Relaxed structures: Ga3AlN3P

The amount of Si in Ga3AlN3P was varied, by putting it in place of one Ga atom (site 1 of 3) in cells of 32 and 16 atoms. In each cell the atoms and the lattice relaxed.

Si substituting for Ga (site 1 of 3) in Ga3AlN3P (P3m1), 8.33% Si, relaxed in PBEsol (VASP):
{"group": "P3m1", "cell": {"a": 6.63, "c": 11.04}, "sites": [["Al", "1a", 0, 0, 0.4616], ["Al", "3d", 0.5042, 0.0085, 0.4666], ["Ga", "1a", 0, 0, 0.0095], ["Ga", "1c", "2/3", "1/3", 0.2411], ["Ga", "3d", 0.1639, 0.3278, 0.7742], ["Ga", "3d", 0.167, 0.334, 0.2403], ["Ga", "3d", 0.5011, 0.0023, 0.0104], ["N", "1a", 0, 0, 0.2909], ["N", "1a", 0, 0, 0.8324], ["N", "1c", "2/3", "1/3", 0.0654], ["N", "3d", 0.1674, 0.3348, 0.0618], ["N", "3d", 0.5007, 0.0013, 0.2952], ["N", "3d", 0.5128, 0.0256, 0.831], ["P", "1c", "2/3", "1/3", 0.584], ["P", "3d", 0.1666, 0.3333, 0.564], ["Si", "1c", "2/3", "1/3", 0.7849]]}

Si substituting for Ga (site 1 of 3) in Ga3AlN3P (P3m1), 16.7% Si, relaxed in PBEsol (VASP):
16
Lattice="1.6566 -2.8694 0 -3.3132 0 0 0 0 -21.996" pbc="T T T"
N 0 -1.913 -20.173
Ga 0 0 -19.577
P 0 0 -17.232
Al 0 -1.913 -16.09
N 0 -1.913 -14.195
Ga 0 0 -13.607
N 0 0 -11.639
Ga 0 -1.913 -11.054
N 0 -1.913 -9.034
Si 0 0 -8.532
P 0 0 -6.334
Al 0 -1.913 -5.174
N 0 -1.913 -3.288
Ga 0 0 -2.68
N 0 0 -0.73
Ga 0 -1.913 -0.132
